Relaxed structures: PdAu3

One point defect at a time was put into PdAu3: Au-on-Pd antisite; Pd interstitial; N interstitial. The perfect cell has 32 atoms. Its lattice was held, and the atoms relaxed.

A neutral Au-on-Pd antisite in PdAu3 (Pm-3m), 32-atom cell, relaxed in PBE (VASP):
{"group": "Pm-3m", "cell": {"a": 8.2}, "sites": [["Au", "1a", 0, 0, 0], ["Au", "12i", 0, 0.2518, 0.2518], ["Au", "12j", 0.2504, 0.2504, 0.5], ["Pd", "1b", 0.5, 0.5, 0.5], ["Pd", "3c", 0, 0.5, 0.5], ["Pd", "3d", 0, 0, 0.5]]}

A neutral Pd interstitial in PdAu3 (Pm-3m), 32-atom cell, relaxed in PBE (VASP):
33
Lattice="8.1998 0 0 0 8.1998 0 0 0 8.1998" pbc="T T T"
Pd 0 2.05 1.421
Au 4.1 2.05 1.847
Au 0 6.15 1.871
Au 4.1 6.15 1.939
Au 1.984 0.048 2.023
Au 6.216 0.048 2.023
Au 1.984 4.052 2.023
Au 6.216 4.052 2.023
Au 0 2.05 3.921
Pd 4.1 4.241 4.026
Au 2.178 6.15 4.024
Au 6.022 6.15 4.024
Pd 4.1 8.059 4.026
Au 2.547 2.05 4.063
Au 5.652 2.05 4.063
Pd 0 4.587 4.071
Pd 0 7.713 4.071
Au 2.031 0.007 6.069
Au 6.169 0.007 6.069
Au 2.031 4.093 6.069
Au 6.169 4.093 6.069
Au 4.1 6.15 6.144
Au 0 6.15 6.236
Au 4.1 2.05 6.252
Au 0 2.05 6.512
Au 2.172 2.05 8.136
Au 6.028 2.05 8.136
Pd 0 4.228 8.132
Pd 0 8.071 8.132
Pd 4.1 4.155 8.157
Au 2.1 6.15 8.159
Au 6.099 6.15 8.159
Pd 4.1 8.145 8.157

A neutral N interstitial in PdAu3 (Pm-3m), 32-atom cell, relaxed in PBE (VASP):
{"group": "P4/mmm", "cell": {"a": 8.2, "c": 8.2}, "sites": [["Au", "4l", 0, 0.2723, 0], ["Au", "4m", 0, 0.2492, 0.5], ["Au", "4n", 0.2561, 0.5, 0], ["Au", "4o", 0.2508, 0.5, 0.5], ["Au", "8r", 0.2508, 0.2508, 0.2516], ["N", "1a", 0, 0, 0], ["Pd", "2g", 0, 0, 0.2485], ["Pd", "2h", 0.5, 0.5, 0.2525], ["Pd", "4i", 0, 0.5, 0.2555]]}
